Relaxed structures from a DFT study of Ge on S's site in WS2 (P63/mmc)

They can include metastable forms and reference structures, such as a clean host or a free molecule. Learned potentials proposed many of the starting structures, and made any amorphous part.

A periodic cell (GeS35W18, charge -2), relaxed in r2SCAN+rVV10:
54
Lattice="9.5115 0 0 4.7557 8.2372 0 0 0 12.4942" pbc="T T T"
S 1.585 0.917 1.57
S 4.759 0.915 1.572
S 7.931 0.917 1.571
S 3.172 3.658 1.573
S 6.347 3.656 1.571
S 9.516 3.657 1.57
S 4.757 6.409 1.571
S 7.925 6.403 1.573
S 11.101 6.405 1.571
W 3.166 1.821 3.133
W 6.341 1.822 3.133
W 9.509 1.825 3.137
W 4.757 4.572 3.126
W 7.928 4.565 3.131
W 11.092 4.568 3.133
W 6.336 7.321 3.131
W 9.509 7.315 3.131
W 12.679 7.32 3.131
S 1.58 0.918 4.708
S 4.759 0.91 4.694
S 7.936 0.918 4.71
S 9.515 3.648 4.705
S 3.179 3.66 4.69
S 6.342 3.66 4.691
S 4.758 6.404 4.692
S 7.93 6.405 4.689
S 11.099 6.405 4.692
Ge 9.515 1.827 7.505
S 3.156 1.823 7.807
S 6.354 1.824 7.802
S 4.752 4.569 7.807
S 7.927 4.566 7.818
S 11.086 4.563 7.811
S 6.335 7.321 7.817
S 9.51 7.318 7.827
S 12.685 7.329 7.805
W 1.594 0.912 9.368
W 4.766 0.926 9.373
W 7.936 0.919 9.365
W 3.177 3.662 9.365
W 6.337 3.66 9.366
W 9.515 3.67 9.371
W 4.756 6.399 9.367
W 7.928 6.407 9.38
W 11.111 6.409 9.375
S 3.173 1.832 10.924
S 6.342 1.834 10.927
S 9.514 1.828 10.896
S 4.75 4.567 10.926
S 7.909 4.567 10.925
S 11.106 4.572 10.925
S 6.326 7.307 10.925
S 9.515 7.321 10.925
S 12.69 7.314 10.928

A periodic cell (GeS35W18, atomic moments summing to 1.6 μB), relaxed in r2SCAN+rVV10:
54
Lattice="9.5115 0 0 4.7557 8.2372 0 0 0 12.4942" pbc="T T T"
S 1.591 0.913 1.567
S 4.76 0.914 1.571
S 7.927 0.913 1.567
S 3.175 3.66 1.572
S 6.344 3.659 1.571
S 9.515 3.663 1.566
S 4.759 6.405 1.571
S 7.929 6.405 1.571
S 11.1 6.406 1.572
W 3.17 1.825 3.132
W 6.341 1.826 3.132
W 9.512 1.826 3.122
W 4.756 4.571 3.133
W 7.926 4.57 3.131
W 11.096 4.571 3.132
W 6.34 7.317 3.131
W 9.511 7.317 3.132
W 12.682 7.316 3.132
S 1.582 0.917 4.688
S 4.759 0.914 4.69
S 7.938 0.918 4.689
S 3.174 3.66 4.691
S 6.345 3.66 4.691
S 9.515 3.652 4.688
S 4.76 6.405 4.691
S 7.93 6.405 4.691
S 11.1 6.405 4.691
Ge 9.462 1.787 7.556
S 3.174 1.837 7.807
S 6.319 1.821 7.796
S 4.76 4.574 7.816
S 7.935 4.563 7.816
S 11.105 4.567 7.81
S 6.34 7.331 7.814
S 9.506 7.314 7.82
S 12.666 7.306 7.798
W 1.617 0.939 9.372
W 4.757 0.92 9.376
W 7.904 0.907 9.353
W 6.348 3.642 9.363
W 3.173 3.658 9.371
W 9.543 3.673 9.378
W 4.747 6.418 9.361
W 7.928 6.406 9.374
W 11.103 6.402 9.375
S 3.18 1.835 10.945
S 6.333 1.834 10.935
S 9.507 1.823 10.892
S 4.767 4.58 10.915
S 7.927 4.568 10.932
S 11.107 4.575 10.945
S 6.336 7.323 10.928
S 9.506 7.314 10.932
S 12.686 7.309 10.932

A periodic cell (GeS35W18, charge +2), relaxed in r2SCAN+rVV10:
54
Lattice="9.5115 0 0 4.7557 8.2372 0 0 0 12.4942" pbc="T T T"
S 1.594 0.91 1.594
S 4.761 0.915 1.606
S 7.923 0.91 1.599
S 3.174 3.656 1.602
S 6.341 3.652 1.602
S 9.515 3.666 1.587
S 4.756 6.402 1.603
S 7.929 6.407 1.601
S 11.101 6.407 1.605
W 9.509 1.827 3.139
W 3.167 1.822 3.161
W 6.337 1.823 3.167
W 4.751 4.566 3.16
W 7.92 4.568 3.152
W 11.092 4.568 3.157
W 6.332 7.314 3.157
W 9.506 7.316 3.161
W 12.679 7.314 3.165
S 1.573 0.923 4.7
S 4.757 0.913 4.715
S 7.95 0.927 4.708
S 3.172 3.662 4.707
S 6.345 3.664 4.709
S 9.511 3.652 4.694
S 4.76 6.405 4.709
S 7.927 6.405 4.707
S 11.096 6.407 4.71
Ge 9.503 1.887 7.25
S 3.107 1.804 7.776
S 6.414 1.834 7.79
S 4.747 4.567 7.79
S 7.919 4.569 7.77
S 11.067 4.553 7.772
S 6.32 7.302 7.764
S 9.511 7.322 7.766
S 12.719 7.323 7.775
W 1.518 0.859 9.348
W 4.764 0.93 9.304
W 8.056 0.92 9.343
W 3.146 3.644 9.32
W 6.365 3.671 9.329
W 4.768 6.425 9.336
W 7.929 6.413 9.322
W 11.106 6.41 9.315
W 9.479 3.687 9.35
S 3.152 1.808 10.868
S 6.369 1.812 10.86
S 9.529 1.853 10.922
S 4.743 4.564 10.872
S 7.911 4.591 10.909
S 11.092 4.586 10.885
S 6.356 7.318 10.912
S 9.52 7.339 10.864
S 12.665 7.336 10.885

A periodic cell (GeS35W18, charge -1, atomic moments summing to 0.8 μB), relaxed in r2SCAN+rVV10:
54
Lattice="9.5115 0 0 4.7557 8.2372 0 0 0 12.4942" pbc="T T T"
S 1.589 0.913 1.581
S 4.759 0.915 1.584
S 7.928 0.913 1.582
S 3.173 3.659 1.585
S 6.343 3.658 1.584
S 9.514 3.661 1.58
S 4.758 6.404 1.584
S 7.928 6.404 1.583
S 11.1 6.405 1.584
W 3.168 1.824 3.147
W 6.341 1.824 3.147
W 9.511 1.825 3.14
W 4.754 4.57 3.147
W 7.926 4.568 3.145
W 11.094 4.57 3.147
W 6.338 7.317 3.145
W 9.51 7.317 3.145
W 12.681 7.317 3.146
S 1.58 0.917 4.711
S 4.758 0.912 4.706
S 7.938 0.918 4.712
S 3.173 3.659 4.707
S 6.344 3.659 4.707
S 9.514 3.651 4.71
S 4.759 6.405 4.707
S 7.929 6.405 4.705
S 11.099 6.405 4.706
Ge 9.516 1.831 7.617
S 3.175 1.825 7.79
S 6.332 1.825 7.786
S 4.754 4.571 7.792
S 7.917 4.581 7.796
S 11.098 4.578 7.792
S 6.345 7.305 7.793
S 9.511 7.318 7.811
S 12.676 7.311 7.787
W 1.616 0.896 9.341
W 7.911 0.905 9.337
W 3.178 3.662 9.348
W 6.338 3.66 9.349
W 9.512 3.696 9.343
W 4.756 6.402 9.348
W 4.762 0.925 9.363
W 7.927 6.406 9.366
W 11.11 6.406 9.363
S 3.174 1.835 10.915
S 6.34 1.837 10.916
S 9.513 1.827 10.856
S 4.752 4.57 10.91
S 7.909 4.57 10.916
S 11.109 4.572 10.915
S 6.33 7.305 10.915
S 9.513 7.319 10.918
S 12.692 7.311 10.915

A periodic cell (GeS35W18, charge +1, atomic moments summing to 2.5 μB), relaxed in r2SCAN+rVV10:
54
Lattice="9.5115 0 0 4.7557 8.2372 0 0 0 12.4942" pbc="T T T"
S 1.593 0.912 1.584
S 4.759 0.913 1.592
S 7.926 0.911 1.584
S 3.174 3.659 1.591
S 6.344 3.658 1.589
S 9.515 3.663 1.582
S 4.759 6.404 1.589
S 7.93 6.405 1.591
S 11.099 6.405 1.591
W 6.34 1.825 3.15
W 9.51 1.825 3.135
W 7.924 4.568 3.148
W 11.095 4.569 3.15
W 6.338 7.315 3.148
W 12.68 7.315 3.149
W 3.168 1.824 3.151
W 4.754 4.57 3.15
W 9.509 7.316 3.152
S 1.578 0.918 4.699
S 4.76 0.915 4.708
S 7.939 0.919 4.699
S 9.514 3.65 4.698
S 3.175 3.661 4.705
S 6.345 3.661 4.705
S 4.759 6.405 4.705
S 7.929 6.405 4.706
S 11.1 6.406 4.707
Ge 9.502 1.82 7.332
S 3.147 1.824 7.801
S 6.36 1.827 7.798
S 4.757 4.572 7.809
S 7.931 4.558 7.801
S 11.084 4.553 7.801
S 6.331 7.327 7.8
S 9.508 7.316 7.796
S 12.693 7.331 7.797
W 4.76 0.919 9.349
W 11.103 6.406 9.349
W 1.571 0.917 9.377
W 7.955 0.927 9.371
W 9.51 3.647 9.379
W 3.162 3.655 9.356
W 6.362 3.652 9.356
W 4.759 6.424 9.357
W 7.929 6.407 9.357
S 3.171 1.824 10.92
S 6.341 1.82 10.92
S 9.511 1.827 10.931
S 4.759 4.576 10.904
S 7.927 4.577 10.928
S 11.094 4.575 10.922
S 6.344 7.319 10.928
S 9.512 7.319 10.905
S 12.675 7.323 10.921

A periodic cell (GeS35W18, atomic moments summing to 1.6 μB), relaxed in r2SCAN+rVV10:
54
Lattice="9.5115 0 0 4.7557 8.2372 0 0 0 12.4942" pbc="T T T"
S 1.584 0.904 1.541
S 4.754 0.903 1.542
S 7.924 0.904 1.543
S 6.337 3.65 1.541
S 3.171 3.651 1.542
S 9.511 3.653 1.539
S 4.753 6.394 1.542
S 7.926 6.397 1.542
S 11.093 6.398 1.544
W 3.169 1.819 3.101
W 6.334 1.82 3.102
W 9.508 1.819 3.102
W 4.753 4.563 3.106
W 7.92 4.565 3.099
W 11.095 4.565 3.1
W 6.337 7.304 3.1
W 9.507 7.309 3.108
W 12.679 7.304 3.103
S 1.589 0.901 4.654
S 4.753 0.906 4.667
S 7.921 0.902 4.657
S 3.169 3.651 4.668
S 6.34 3.652 4.668
S 9.509 3.659 4.653
S 4.755 6.395 4.67
S 7.924 6.395 4.668
S 11.094 6.395 4.669
Ge 9.506 1.797 7.405
S 3.139 1.79 7.842
S 6.369 1.796 7.837
S 7.935 4.529 7.847
S 11.08 4.532 7.847
S 6.322 7.307 7.843
S 9.512 7.295 7.837
S 12.696 7.313 7.836
S 4.75 4.544 7.851
W 1.563 0.882 9.434
W 4.761 0.89 9.399
W 7.975 0.905 9.428
W 3.156 3.619 9.402
W 6.353 3.619 9.399
W 9.508 3.635 9.433
W 4.752 6.392 9.402
W 7.928 6.382 9.4
W 11.104 6.386 9.399
S 4.758 4.543 10.943
S 3.175 1.801 10.975
S 6.342 1.803 10.968
S 9.519 1.811 10.989
S 7.921 4.554 10.98
S 11.11 4.559 10.981
S 6.342 7.286 10.979
S 9.516 7.299 10.956
S 12.687 7.287 10.976

A periodic cell (GeS75W38, atomic moments summing to 1.6 μB), relaxed in r2SCAN+rVV10:
114
Lattice="-11.0967 -8.2372 0 -12.6819 5.4914 0 -6.341 0 -12.4942" pbc="T T T"
S -15.851 -7.324 -10.931
S -23.78 -4.577 -10.93
S -20.609 -4.577 -10.928
S -17.439 -4.574 -10.931
S -14.268 -4.577 -10.93
S -25.365 -1.831 -10.929
S -22.194 -1.831 -10.929
S -19.024 -1.832 -10.928
S -15.853 -1.831 -10.929
S -12.683 -1.831 -10.931
S -9.513 -1.831 -10.93
S -23.78 0.914 -10.93
S -20.609 0.914 -10.929
S -17.439 0.914 -10.929
S -14.268 0.915 -10.931
S -11.098 0.916 -10.93
S -7.93 0.913 -10.932
S -19.024 3.66 -10.929
S -15.854 3.66 -10.929
W -17.438 -6.407 -9.374
W -14.267 -6.406 -9.367
W -25.364 -3.661 -9.367
W -22.194 -3.661 -9.366
W -19.023 -3.662 -9.365
W -15.852 -3.661 -9.366
W -12.681 -3.66 -9.368
W -23.779 -0.916 -9.367
W -20.608 -0.915 -9.367
W -17.438 -0.915 -9.367
W -14.267 -0.915 -9.368
W -11.097 -0.915 -9.368
W -7.926 -0.916 -9.366
W -22.194 1.831 -9.368
W -19.023 1.829 -9.367
W -15.852 1.83 -9.368
W -12.682 1.83 -9.368
W -9.512 1.831 -9.366
W -17.439 4.576 -9.366
S -15.859 -7.319 -7.808
S -20.61 -4.577 -7.805
S -17.438 -4.584 -7.807
S -14.267 -4.576 -7.807
S -11.098 -4.577 -7.807
S -25.364 -1.832 -7.806
S -22.194 -1.831 -7.805
S -19.024 -1.831 -7.805
S -15.853 -1.83 -7.806
S -12.683 -1.83 -7.806
S -9.514 -1.832 -7.807
S -20.61 0.915 -7.806
S -17.438 0.915 -7.806
S -14.268 0.915 -7.806
S -11.099 0.914 -7.806
S -7.922 0.918 -7.808
S -19.024 3.659 -7.806
S -15.853 3.66 -7.806
S -12.683 3.66 -7.805
Ge -17.497 -6.45 -4.956
S -14.258 -6.392 -4.694
S -11.096 -6.408 -4.69
S -22.199 -3.663 -4.69
S -19.009 -3.684 -4.683
S -15.837 -3.661 -4.695
S -12.68 -3.66 -4.685
S -9.515 -3.67 -4.691
S -20.606 -0.924 -4.693
S -17.439 -0.921 -4.691
S -14.268 -0.912 -4.689
S -11.105 -0.919 -4.686
S -7.949 -0.934 -4.703
S -4.767 -0.895 -4.684
S -19.027 1.826 -4.691
S -15.861 1.833 -4.692
S -12.694 1.833 -4.69
S -9.541 1.822 -4.702
S -14.275 4.579 -4.69
W -12.679 -7.319 -3.127
W -20.62 -4.594 -3.136
W -17.393 -4.574 -3.124
W -14.266 -4.576 -3.125
W -11.096 -4.581 -3.126
W -7.931 -4.585 -3.131
W -22.193 -1.833 -3.131
W -19.024 -1.842 -3.132
W -15.849 -1.83 -3.128
W -12.687 -1.829 -3.125
W -9.523 -1.844 -3.125
W -6.362 -1.83 -3.137
W -17.441 0.911 -3.132
W -14.277 0.918 -3.128
W -11.116 0.912 -3.126
W -7.972 0.89 -3.143
W -4.731 0.951 -3.126
W -15.863 3.663 -3.13
W -12.692 3.662 -3.13
S -14.255 -6.401 -1.554
S -11.092 -6.41 -1.565
S -22.194 -3.666 -1.573
S -19.02 -3.676 -1.575
S -15.843 -3.653 -1.552
S -12.678 -3.66 -1.564
S -9.511 -3.67 -1.564
S -6.345 -3.66 -1.575
S -20.605 -0.924 -1.57
S -17.443 -0.92 -1.571
S -14.269 -0.91 -1.564
S -11.101 -0.917 -1.564
S -7.933 -0.933 -1.565
S -4.768 -0.907 -1.575
S -15.863 1.834 -1.568
S -12.694 1.834 -1.565
S -9.532 1.833 -1.564
S -6.357 1.821 -1.607
S -14.276 4.576 -1.568

A periodic cell (GeS75W38, charge +1, atomic moments summing to 2.5 μB), relaxed in r2SCAN+rVV10:
114
Lattice="-11.0967 -8.2372 0 -12.6819 5.4914 0 -6.341 0 -12.4942" pbc="T T T"
S -15.851 -7.324 -10.935
S -23.781 -4.577 -10.928
S -20.611 -4.576 -10.93
S -17.439 -4.573 -10.935
S -14.267 -4.576 -10.931
S -25.364 -1.831 -10.93
S -22.195 -1.831 -10.929
S -19.025 -1.83 -10.929
S -15.853 -1.83 -10.929
S -12.684 -1.831 -10.929
S -9.514 -1.832 -10.93
S -23.78 0.914 -10.93
S -20.61 0.915 -10.929
S -17.439 0.914 -10.928
S -14.269 0.915 -10.928
S -11.099 0.915 -10.929
S -7.931 0.913 -10.935
S -19.025 3.659 -10.931
S -15.854 3.659 -10.928
W -17.439 -6.407 -9.379
W -14.266 -6.404 -9.37
W -25.365 -3.661 -9.367
W -22.196 -3.66 -9.367
W -19.025 -3.661 -9.369
W -15.851 -3.661 -9.37
W -12.68 -3.66 -9.368
W -23.779 -0.915 -9.367
W -20.609 -0.915 -9.367
W -17.438 -0.915 -9.367
W -14.268 -0.915 -9.367
W -11.097 -0.915 -9.368
W -7.926 -0.916 -9.37
W -22.195 1.831 -9.368
W -19.024 1.829 -9.367
W -15.853 1.83 -9.367
W -12.683 1.83 -9.367
W -9.513 1.832 -9.369
W -17.44 4.574 -9.369
S -15.859 -7.319 -7.818
S -20.612 -4.576 -7.81
S -17.439 -4.583 -7.817
S -14.267 -4.576 -7.81
S -11.098 -4.577 -7.808
S -25.366 -1.831 -7.809
S -22.195 -1.831 -7.808
S -19.025 -1.831 -7.809
S -15.854 -1.832 -7.809
S -12.684 -1.831 -7.807
S -9.514 -1.831 -7.809
S -20.611 0.915 -7.808
S -17.44 0.914 -7.808
S -14.269 0.914 -7.807
S -11.099 0.914 -7.808
S -7.923 0.917 -7.817
S -19.025 3.659 -7.81
S -15.855 3.66 -7.809
S -12.685 3.66 -7.808
Ge -17.448 -6.414 -5.173
S -14.295 -6.406 -4.698
S -11.1 -6.407 -4.708
S -22.184 -3.666 -4.702
S -19.009 -3.684 -4.697
S -15.867 -3.683 -4.699
S -12.691 -3.666 -4.703
S -9.511 -3.657 -4.708
S -20.606 -0.917 -4.707
S -17.439 -0.916 -4.707
S -14.271 -0.918 -4.709
S -11.096 -0.916 -4.707
S -7.914 -0.894 -4.699
S -4.769 -0.893 -4.696
S -19.024 1.842 -4.701
S -15.855 1.836 -4.708
S -12.678 1.83 -4.71
S -9.486 1.831 -4.698
S -14.268 4.578 -4.707
W -14.268 0.915 -3.152
W -12.688 -7.322 -3.147
W -20.596 -4.585 -3.139
W -17.437 -4.599 -3.116
W -14.282 -4.583 -3.141
W -11.098 -4.578 -3.15
W -7.93 -4.575 -3.149
W -22.194 -1.83 -3.149
W -19.022 -1.836 -3.146
W -15.857 -1.835 -3.147
W -12.687 -1.831 -3.149
W -9.511 -1.828 -3.146
W -6.343 -1.815 -3.139
W -17.438 0.915 -3.149
W -11.095 0.913 -3.147
W -7.91 0.924 -3.116
W -4.777 0.928 -3.117
W -15.856 3.665 -3.147
W -12.684 3.658 -3.15
S -14.267 -6.41 -1.572
S -11.098 -6.408 -1.588
S -22.192 -3.663 -1.589
S -19.02 -3.659 -1.57
S -15.856 -3.658 -1.57
S -12.686 -3.662 -1.591
S -9.514 -3.661 -1.588
S -6.342 -3.658 -1.589
S -20.608 -0.915 -1.588
S -17.438 -0.914 -1.587
S -14.27 -0.914 -1.589
S -11.099 -0.916 -1.588
S -7.932 -0.914 -1.569
S -4.752 -0.912 -1.571
S -15.852 1.832 -1.588
S -12.683 1.829 -1.588
S -9.514 1.825 -1.571
S -6.343 1.83 -1.56
S -14.266 4.576 -1.587

A periodic cell (GeS75W38, charge -2), relaxed in r2SCAN+rVV10:
114
Lattice="-11.0967 -8.2372 0 -12.6819 5.4914 0 -6.341 0 -12.4942" pbc="T T T"
S -15.855 -7.322 -10.926
S -23.78 -4.578 -10.925
S -20.608 -4.578 -10.923
S -17.439 -4.579 -10.925
S -14.269 -4.578 -10.923
S -25.366 -1.831 -10.924
S -22.195 -1.832 -10.924
S -19.024 -1.833 -10.923
S -15.853 -1.833 -10.924
S -12.683 -1.831 -10.924
S -9.511 -1.83 -10.924
S -23.779 0.915 -10.924
S -20.609 0.914 -10.924
S -17.438 0.914 -10.924
S -14.268 0.915 -10.925
S -11.097 0.916 -10.925
S -7.926 0.915 -10.926
S -19.024 3.662 -10.923
S -15.855 3.66 -10.924
W -17.439 -6.408 -9.359
W -14.271 -6.409 -9.363
W -25.366 -3.662 -9.363
W -22.196 -3.662 -9.364
W -19.022 -3.664 -9.363
W -15.856 -3.664 -9.363
W -12.683 -3.661 -9.363
W -23.78 -0.916 -9.363
W -20.61 -0.917 -9.362
W -17.439 -0.917 -9.362
W -14.268 -0.916 -9.362
W -11.097 -0.915 -9.363
W -7.927 -0.913 -9.362
W -22.194 1.83 -9.362
W -19.024 1.829 -9.363
W -15.854 1.829 -9.363
W -12.683 1.83 -9.363
W -9.51 1.828 -9.363
W -17.439 4.578 -9.363
S -15.858 -7.32 -7.792
S -20.61 -4.577 -7.801
S -17.439 -4.583 -7.792
S -14.268 -4.577 -7.801
S -11.098 -4.576 -7.801
S -25.367 -1.832 -7.801
S -22.195 -1.832 -7.801
S -19.023 -1.833 -7.801
S -15.854 -1.833 -7.801
S -12.682 -1.831 -7.801
S -9.512 -1.829 -7.801
S -20.608 0.914 -7.801
S -17.439 0.914 -7.801
S -14.268 0.915 -7.801
S -11.096 0.915 -7.801
S -7.923 0.917 -7.792
S -19.024 3.66 -7.801
S -15.855 3.661 -7.801
S -12.684 3.661 -7.801
Ge -17.438 -6.407 -4.974
S -14.285 -6.408 -4.683
S -11.103 -6.404 -4.687
S -22.198 -3.66 -4.685
S -19.015 -3.674 -4.682
S -15.862 -3.673 -4.682
S -12.681 -3.658 -4.685
S -9.508 -3.659 -4.687
S -20.61 -0.921 -4.687
S -17.439 -0.924 -4.68
S -14.267 -0.918 -4.685
S -11.09 -0.91 -4.68
S -7.92 -0.901 -4.683
S -4.763 -0.903 -4.682
S -19.024 1.827 -4.685
S -15.857 1.83 -4.685
S -12.682 1.834 -4.685
S -9.497 1.83 -4.683
S -14.277 4.58 -4.68
W -12.683 -7.317 -3.121
W -20.615 -4.573 -3.124
W -17.439 -4.574 -3.117
W -14.263 -4.573 -3.124
W -11.094 -4.574 -3.127
W -7.927 -4.581 -3.126
W -22.199 -1.828 -3.127
W -19.03 -1.832 -3.121
W -15.849 -1.831 -3.12
W -12.678 -1.828 -3.125
W -9.508 -1.833 -3.121
W -6.342 -1.837 -3.124
W -17.44 0.91 -3.124
W -14.268 0.915 -3.127
W -11.099 0.921 -3.121
W -7.928 0.916 -3.117
W -4.756 0.914 -3.116
W -15.857 3.656 -3.12
W -12.688 3.664 -3.124
S -14.26 -6.395 -1.56
S -11.098 -6.402 -1.565
S -22.2 -3.658 -1.565
S -19.039 -3.66 -1.56
S -15.839 -3.659 -1.56
S -12.678 -3.658 -1.565
S -9.51 -3.664 -1.565
S -6.343 -3.667 -1.564
S -20.614 -0.917 -1.564
S -17.439 -0.92 -1.564
S -14.263 -0.914 -1.565
S -11.094 -0.913 -1.565
S -7.921 -0.928 -1.56
S -4.762 -0.929 -1.56
S -15.855 1.824 -1.564
S -12.687 1.834 -1.565
S -9.522 1.842 -1.56
S -6.342 1.831 -1.579
S -14.272 4.578 -1.564

A periodic cell (GeS75W38, charge -1, atomic moments summing to 0.7 μB), relaxed in r2SCAN+rVV10:
114
Lattice="-11.0967 -8.2372 0 -12.6819 5.4914 0 -6.341 0 -12.4942" pbc="T T T"
S -15.853 -7.322 -10.931
S -23.779 -4.576 -10.936
S -20.607 -4.577 -10.931
S -17.438 -4.576 -10.931
S -14.269 -4.577 -10.931
S -25.366 -1.829 -10.933
S -22.194 -1.83 -10.934
S -19.023 -1.832 -10.932
S -15.853 -1.833 -10.933
S -12.682 -1.831 -10.934
S -9.51 -1.829 -10.932
S -23.78 0.916 -10.934
S -20.608 0.916 -10.933
S -17.439 0.915 -10.934
S -14.267 0.915 -10.937
S -11.096 0.916 -10.935
S -7.927 0.915 -10.931
S -19.023 3.663 -10.93
S -15.855 3.662 -10.933
W -17.439 -6.407 -9.371
W -14.269 -6.408 -9.369
W -25.365 -3.662 -9.374
W -22.194 -3.662 -9.373
W -19.024 -3.662 -9.369
W -15.854 -3.662 -9.369
W -12.684 -3.662 -9.372
W -23.78 -0.916 -9.373
W -20.609 -0.916 -9.373
W -17.439 -0.916 -9.373
W -14.269 -0.916 -9.375
W -11.098 -0.916 -9.374
W -7.927 -0.915 -9.369
W -22.195 1.83 -9.373
W -19.024 1.83 -9.372
W -15.853 1.83 -9.375
W -12.683 1.83 -9.376
W -9.512 1.83 -9.37
W -17.439 4.577 -9.369
S -15.857 -7.32 -7.805
S -20.61 -4.576 -7.81
S -17.439 -4.58 -7.805
S -14.267 -4.576 -7.809
S -11.097 -4.577 -7.812
S -25.363 -1.832 -7.812
S -22.194 -1.831 -7.813
S -19.024 -1.829 -7.811
S -15.853 -1.829 -7.812
S -12.684 -1.83 -7.813
S -9.514 -1.831 -7.811
S -20.609 0.915 -7.812
S -17.437 0.916 -7.813
S -14.268 0.915 -7.815
S -11.099 0.915 -7.813
S -7.924 0.917 -7.806
S -19.023 3.66 -7.809
S -15.851 3.66 -7.812
S -12.683 3.66 -7.814
Ge -17.439 -6.404 -4.843
S -14.255 -6.405 -4.695
S -11.097 -6.405 -4.688
S -22.205 -3.657 -4.689
S -19.032 -3.651 -4.696
S -12.674 -3.655 -4.688
S -9.512 -3.664 -4.688
S -15.845 -3.648 -4.695
S -20.613 -0.915 -4.689
S -17.438 -0.918 -4.683
S -14.264 -0.912 -4.685
S -11.097 -0.913 -4.682
S -7.933 -0.927 -4.695
S -4.751 -0.928 -4.695
S -19.024 1.819 -4.689
S -15.855 1.824 -4.685
S -12.689 1.833 -4.685
S -9.527 1.831 -4.696
S -14.272 4.575 -4.682
W -12.677 -7.317 -3.124
W -20.617 -4.572 -3.135
W -14.261 -4.572 -3.134
W -11.095 -4.576 -3.127
W -7.929 -4.579 -3.127
W -17.439 -4.532 -3.139
W -22.196 -1.828 -3.127
W -19.032 -1.827 -3.124
W -15.846 -1.827 -3.123
W -12.679 -1.827 -3.125
W -9.511 -1.837 -3.124
W -6.342 -1.84 -3.135
W -17.439 0.911 -3.124
W -14.268 0.916 -3.123
W -11.105 0.921 -3.123
W -7.963 0.896 -3.14
W -4.72 0.894 -3.139
W -15.855 3.651 -3.123
W -12.687 3.662 -3.124
S -14.256 -6.394 -1.568
S -11.096 -6.405 -1.565
S -22.197 -3.66 -1.569
S -19.043 -3.656 -1.568
S -15.835 -3.656 -1.567
S -12.682 -3.661 -1.569
S -9.513 -3.665 -1.565
S -6.344 -3.664 -1.568
S -20.614 -0.914 -1.564
S -17.44 -0.919 -1.565
S -14.264 -0.914 -1.562
S -11.096 -0.914 -1.565
S -7.922 -0.933 -1.569
S -4.763 -0.934 -1.568
S -15.856 1.824 -1.562
S -12.688 1.834 -1.562
S -9.526 1.844 -1.568
S -6.342 1.831 -1.633
S -14.272 4.577 -1.565

A periodic cell (GeS35W18, charge +1, net moment 3 μB), relaxed in HSE06:
54
Lattice="9.5115 0 0 4.7557 8.2372 0 0 0 12.4942" pbc="T T T"
S 1.591 0.911 1.594
S 4.758 0.912 1.602
S 7.924 0.91 1.594
S 3.172 3.658 1.601
S 6.343 3.657 1.599
S 9.514 3.662 1.592
S 4.758 6.402 1.599
S 7.929 6.404 1.601
S 11.098 6.404 1.601
W 9.51 1.825 3.136
W 7.924 4.568 3.148
W 11.095 4.57 3.15
W 6.338 7.315 3.148
W 12.681 7.315 3.149
W 3.168 1.825 3.151
W 6.34 1.825 3.15
W 4.754 4.57 3.15
W 9.51 7.316 3.152
S 1.577 0.917 4.689
S 4.758 0.914 4.697
S 7.937 0.918 4.689
S 9.513 3.649 4.688
S 3.174 3.66 4.695
S 6.343 3.66 4.695
S 4.758 6.404 4.695
S 7.928 6.404 4.696
S 11.099 6.405 4.697
Ge 9.503 1.821 7.342
S 3.148 1.825 7.811
S 6.361 1.828 7.808
S 4.758 4.573 7.82
S 7.932 4.559 7.811
S 11.085 4.554 7.811
S 6.332 7.328 7.81
S 9.509 7.316 7.806
S 12.694 7.332 7.808
W 4.76 0.919 9.349
W 11.103 6.406 9.349
W 1.571 0.917 9.377
W 7.955 0.927 9.371
W 9.509 3.647 9.379
W 3.161 3.655 9.356
W 6.361 3.652 9.356
W 4.759 6.423 9.357
W 7.929 6.407 9.357
S 3.172 1.825 10.91
S 6.342 1.821 10.91
S 9.512 1.828 10.921
S 4.76 4.577 10.894
S 7.928 4.578 10.918
S 11.095 4.577 10.912
S 6.345 7.32 10.918
S 9.514 7.32 10.895
S 12.677 7.324 10.911

A periodic cell (GeS35W18, net moment 2 μB), relaxed in HSE06:
54
Lattice="9.5115 0 0 4.7557 8.2372 0 0 0 12.4942" pbc="T T T"
S 1.591 0.913 1.583
S 4.759 0.914 1.587
S 7.927 0.913 1.584
S 3.174 3.66 1.588
S 6.344 3.659 1.587
S 9.515 3.662 1.583
S 4.759 6.404 1.587
S 7.929 6.405 1.587
S 11.1 6.405 1.588
W 3.168 1.824 3.135
W 6.34 1.824 3.136
W 9.51 1.825 3.126
W 4.754 4.57 3.136
W 7.925 4.569 3.134
W 11.094 4.569 3.135
W 6.338 7.316 3.134
W 9.509 7.316 3.135
W 12.68 7.316 3.135
S 1.581 0.917 4.68
S 4.758 0.914 4.681
S 7.938 0.918 4.681
S 3.174 3.66 4.681
S 6.345 3.66 4.682
S 9.514 3.651 4.68
S 4.76 6.405 4.681
S 7.93 6.405 4.681
S 11.1 6.405 4.681
Ge 9.46 1.783 7.558
S 3.176 1.838 7.815
S 6.32 1.821 7.804
S 4.759 4.574 7.826
S 7.936 4.564 7.824
S 11.105 4.566 7.819
S 6.341 7.331 7.822
S 9.506 7.314 7.831
S 12.666 7.308 7.806
W 1.623 0.937 9.371
W 4.758 0.922 9.373
W 7.901 0.906 9.353
W 6.35 3.643 9.36
W 3.174 3.658 9.368
W 9.544 3.68 9.377
W 4.749 6.421 9.357
W 7.929 6.406 9.371
W 11.105 6.402 9.372
S 3.182 1.835 10.93
S 6.332 1.835 10.92
S 9.507 1.824 10.874
S 4.767 4.581 10.896
S 7.927 4.569 10.916
S 11.109 4.577 10.93
S 6.336 7.324 10.912
S 9.506 7.314 10.915
S 12.687 7.309 10.917
